Relaxed structures: GaAlAs2

One point defect at a time was put into GaAlAs2: Ga vacancy (site 1 of 3); As vacancy (site 2 of 6); As vacancy (site 5 of 6). The perfect cell has 36 atoms. Its lattice was held, and the atoms relaxed.

GaAlAs2 (P3m1), relaxed in PBE (GPAW):
{"group": "P3m1", "cell": {"a": 4.057, "c": 20.023}, "sites": [["Al", "1b", "1/3", "2/3", 0.8331], ["Al", "1c", "2/3", "1/3", 0.6674], ["Al", "1c", "2/3", "1/3", 0.9992], ["As", "1b", "1/3", "2/3", 0.0403], ["As", "1b", "1/3", "2/3", 0.3752], ["As", "1b", "1/3", "2/3", 0.7087], ["As", "1c", "2/3", "1/3", 0.2078], ["As", "1c", "2/3", "1/3", 0.5429], ["As", "1c", "2/3", "1/3", 0.8747], ["Ga", "1b", "1/3", "2/3", 0.1655], ["Ga", "1b", "1/3", "2/3", 0.5002], ["Ga", "1c", "2/3", "1/3", 0.333]]}

A neutral Ga vacancy (site 1 of 3) in GaAlAs2 (P3m1), 36-atom cell, relaxed in r2SCAN (VASP):
{"group": "P31m", "cell": {"a": 6.927, "c": 19.763}, "sites": [["Al", "1a", 0, 0, 0.8327], ["Al", "2b", "1/3", "2/3", 0.8309], ["Al", "3c", 0, 0.6659, 0.9995], ["Al", "3c", 0, 0.6695, 0.6627], ["As", "1a", 0, 0, 0.041], ["As", "1a", 0, 0, 0.3857], ["As", "1a", 0, 0, 0.7084], ["As", "2b", "1/3", "2/3", 0.0422], ["As", "2b", "1/3", "2/3", 0.376], ["As", "2b", "1/3", "2/3", 0.7055], ["As", "3c", 0, 0.6655, 0.8744], ["As", "3c", 0, 0.6685, 0.21], ["As", "3c", 0, 0.6921, 0.5377], ["Ga", "1a", 0, 0, 0.166], ["Ga", "2b", "1/3", "2/3", 0.1676], ["Ga", "2b", "1/3", "2/3", 0.502], ["Ga", "3c", 0, 0.6749, 0.3362]]}

A neutral Ga vacancy (site 1 of 3) in GaAlAs2 (P3m1), 36-atom cell, relaxed in PBE (GPAW):
{"group": "P31m", "cell": {"a": 7.026, "c": 20.023}, "sites": [["Al", "1a", 0, 0, 0.8327], ["Al", "2b", "1/3", "2/3", 0.8304], ["Al", "3c", 0, 0.6656, 0.9988], ["Al", "3c", 0, 0.67, 0.6627], ["As", "1a", 0, 0, 0.0396], ["As", "1a", 0, 0, 0.3891], ["As", "1a", 0, 0, 0.7086], ["As", "2b", "1/3", "2/3", 0.0412], ["As", "2b", "1/3", "2/3", 0.3769], ["As", "2b", "1/3", "2/3", 0.7051], ["As", "3c", 0, 0.6652, 0.8736], ["As", "3c", 0, 0.6688, 0.21], ["As", "3c", 0, 0.6991, 0.5379], ["Ga", "1a", 0, 0, 0.1652], ["Ga", "2b", "1/3", "2/3", 0.1673], ["Ga", "2b", "1/3", "2/3", 0.5036], ["Ga", "3c", 0, 0.6767, 0.3369]]}

A neutral As vacancy (site 2 of 6) in GaAlAs2 (P3m1), 36-atom cell, spin-polarized, relaxed in r2SCAN (VASP):
{"group": "P31m", "cell": {"a": 6.927, "c": 19.763}, "sites": [["Al", "1a", 0, 0, 0.8126], ["Al", "2b", "1/3", "2/3", 0.8316], ["Al", "3c", 0, 0.6719, 0.9957], ["Al", "3c", 0, 0.6954, 0.6744], ["As", "1a", 0, 0, 0.0416], ["As", "1a", 0, 0, 0.374], ["As", "2b", "1/3", "2/3", 0.0371], ["As", "2b", "1/3", "2/3", 0.3794], ["As", "2b", "1/3", "2/3", 0.7079], ["As", "3c", 0, 0.6641, 0.2081], ["As", "3c", 0, 0.6754, 0.5477], ["As", "3c", 0, 0.6762, 0.8693], ["Ga", "1a", 0, 0, 0.1671], ["Ga", "1a", 0, 0, 0.4984], ["Ga", "2b", "1/3", "2/3", 0.1637], ["Ga", "2b", "1/3", "2/3", 0.5066], ["Ga", "3c", 0, 0.6631, 0.3344]]}

A neutral As vacancy (site 2 of 6) in GaAlAs2 (P3m1), 36-atom cell, spin-polarized, relaxed in PBE (GPAW) (doubtful):
{"group": "P31m", "cell": {"a": 7.026, "c": 20.023}, "sites": [["Al", "1a", 0, 0, 0.8105], ["Al", "2b", "1/3", "2/3", 0.8318], ["Al", "3c", 0, 0.6725, 0.9946], ["Al", "3c", 0, 0.6949, 0.6759], ["As", "1a", 0, 0, 0.0404], ["As", "1a", 0, 0, 0.3742], ["As", "2b", "1/3", "2/3", 0.0354], ["As", "2b", "1/3", "2/3", 0.3802], ["As", "2b", "1/3", "2/3", 0.7086], ["As", "3c", 0, 0.6639, 0.2076], ["As", "3c", 0, 0.6759, 0.5495], ["As", "3c", 0, 0.6772, 0.8684], ["Ga", "1a", 0, 0, 0.1665], ["Ga", "1a", 0, 0, 0.499], ["Ga", "2b", "1/3", "2/3", 0.1625], ["Ga", "2b", "1/3", "2/3", 0.508], ["Ga", "3c", 0, 0.6628, 0.3345]]}

A neutral As vacancy (site 5 of 6) in GaAlAs2 (P3m1), 36-atom cell, spin-polarized, relaxed in r2SCAN (VASP):
{"group": "P31m", "cell": {"a": 6.927, "c": 19.763}, "sites": [["Al", "1a", 0, 0, 0.6673], ["Al", "1a", 0, 0, 0.998], ["Al", "2b", "1/3", "2/3", 0.0049], ["Al", "2b", "1/3", "2/3", 0.6654], ["Al", "3c", 0, 0.3359, 0.8343], ["As", "1a", 0, 0, 0.5415], ["As", "1a", 0, 0, 0.8734], ["As", "2b", "1/3", "2/3", 0.2049], ["As", "2b", "1/3", "2/3", 0.5394], ["As", "2b", "1/3", "2/3", 0.8781], ["As", "3c", 0, 0.3268, 0.0446], ["As", "3c", 0, 0.335, 0.7082], ["As", "3c", 0, 0.3352, 0.3714], ["Ga", "1a", 0, 0, 0.3338], ["Ga", "2b", "1/3", "2/3", 0.3275], ["Ga", "3c", 0, 0.2931, 0.1715], ["Ga", "3c", 0, 0.3307, 0.4974]]}

A neutral As vacancy (site 5 of 6) in GaAlAs2 (P3m1), 36-atom cell, spin-polarized, relaxed in PBE (GPAW):
{"group": "P31m", "cell": {"a": 7.026, "c": 20.023}, "sites": [["Al", "1a", 0, 0, 0.6681], ["Al", "1a", 0, 0, 0.9969], ["Al", "2b", "1/3", "2/3", 0.0043], ["Al", "2b", "1/3", "2/3", 0.6662], ["Al", "3c", 0, 0.3361, 0.8343], ["As", "1a", 0, 0, 0.5426], ["As", "1a", 0, 0, 0.8727], ["As", "2b", "1/3", "2/3", 0.2042], ["As", "2b", "1/3", "2/3", 0.5405], ["As", "2b", "1/3", "2/3", 0.8777], ["As", "3c", 0, 0.3266, 0.0434], ["As", "3c", 0, 0.3351, 0.7085], ["As", "3c", 0, 0.3359, 0.3718], ["Ga", "1a", 0, 0, 0.3342], ["Ga", "2b", "1/3", "2/3", 0.3272], ["Ga", "3c", 0, 0.2906, 0.171], ["Ga", "3c", 0, 0.331, 0.4982]]}
